Relaxed structures: PNbO4

In PNbO4, every Nb atom was replaced by V, Sb or Ta. Each began in the structure of PNbO4, and the atoms and the lattice relaxed within its symmetry.

PVO4 (Cmmm), held on the lattice of PNbO4, spin-polarized, relaxed in PBEsol:
{"group": "Cmmm", "cell": {"a": 6.507, "b": 6.535, "c": 2.662}, "sites": [["O", "4g", 0.1751, 0.5, 0], ["O", "4j", 0, 0.2278, 0.5], ["P", "2c", 0, 0.5, 0.5], ["V", "2a", 0, 0, 0]]}
